TlInF2 (Imma)

TlInF2 was derived from TlF (P4/nmm) by replacing 50% of the Tl by In in an ordered pattern.

The geometry is from r2SCAN+rVV10 (our DFT code, 500 eV cutoff) under symmetry constraints. Single-point runs followed with the hybrid HSE06 (our DFT code) and LMBJ (VASP). Values from rVV10 (our DFT code) follow a separate relaxation.

Computing times, on virtual CPUs of a shared AMD EPYC server
Method | k-points | One run
r2SCAN+rVV10 (our DFT code) | 5×5×5 | 36 s on 1 CPU
r2SCAN+rVV10 (VASP) | 5×5×5 | not given
rVV10 (our DFT code) | 5×5×5 | 22 s on 1 CPU
r2SCAN+rVV10+SOC (our DFT code) | 5×5×5 | 37 s on 2 CPUs
LMBJ (VASP) | 5×5×5 | not given
HSE06 (our DFT code) | 3×3×3 | 37 s on 1 CPU
HSE12s (our DFT code) | 3×3×3 | 44 s on 1 CPU
One run is the wall time to compute the 8-atom cell from scratch, at fixed geometry with those k-points, plus any analysis of its bands, orbitals and charges, which differs between methods.

A machine-learned potential finds that this structure, once disturbed, distorts and gains at least 34 meV per atom. Spin-orbit coupling is left out of the properties listed below, though the crystal holds Tl. LMBJ is a local form of the modified Becke-Johnson model potential for band gaps.

data_TlInF2
_symmetry_space_group_name_H-M 'Imma'
_symmetry_Int_Tables_number 74
_cell_length_a 4.983
_cell_length_b 5.029
_cell_length_c 12.547
_cell_angle_alpha 90
_cell_angle_beta 90
_cell_angle_gamma 90
loop_
_atom_site_label
_atom_site_fract_x
_atom_site_fract_y
_atom_site_fract_z
F1 0 0.25 0.4388
F2 0 0.75 0.0565
Tl1 0 0.25 0.638
In1 0 0.25 0.1206

Tl has 5 F at 2.50 to 2.69 Å; In has 5 F at 2.22 to 2.64 Å.

Property | r2SCAN+rVV10 | HSE06 | rVV10 | LMBJ
Band gap (eV) | 1.85 | 2.21 | 1.78 | 1.90
Formation energy (eV/atom) | −1.857 | n/a | −1.815 | n/a
Volume per atom (Å³) | 19.65 | n/a | 20.92 | n/a
Harmonic-mean electron mass (m_e) | 0.347 | n/a | 0.341 | 0.383
Harmonic-mean hole mass (m_e) | n/a | n/a | 1.31 | 0.84

In r2SCAN+rVV10 the gap is indirect; the valence edge is mainly In s; the conduction edge is mainly Tl p and In p. LDA in the program Quantum ESPRESSO disagrees on the volume per atom, giving 18.09 Å³.

At 0 K, r2SCAN+rVV10 finds it unstable, with imaginary vibration at the zone centre (down to 118i cm⁻¹).